Relaxed structures: LaZn2

In LaZn2, every La atom was replaced by Ca or Sr. Each began in the structure of LaZn2, and the atoms and the lattice relaxed within its symmetry.

LaZn2 (Imma), relaxed in PBE+D3 (CP2K):
{"group": "Imma", "cell": {"a": 4.656, "b": 7.634, "c": 7.294}, "sites": [["La", "4e", 0, 0.25, 0.5558], ["Zn", "8h", 0, 0.0686, 0.1625]]}

CaZn2 (Imma), relaxed in PBE+D3 (CP2K):
{"group": "Imma", "cell": {"a": 4.538, "b": 7.285, "c": 7.433}, "sites": [["Ca", "4e", 0, 0.25, 0.5517], ["Zn", "8h", 0, 0.0616, 0.1639]]}

SrZn2 (Cmmm), relaxed in PBEsol (VASP):
{"group": "Cmmm", "cell": {"a": 4.49, "b": 7.741, "c": 4.161}, "sites": [["Sr", "2c", 0, 0.5, 0.5], ["Zn", "4i", 0, 0.1668, 0]]}

SrZn2 (Imma), held on the lattice of LaZn2, relaxed in PBEsol (VASP):
{"group": "Imma", "cell": {"a": 4.614, "b": 7.547, "c": 7.27}, "sites": [["Sr", "4e", 0, 0.25, 0.5607], ["Zn", "8h", 0, 0.0724, 0.1617]]}
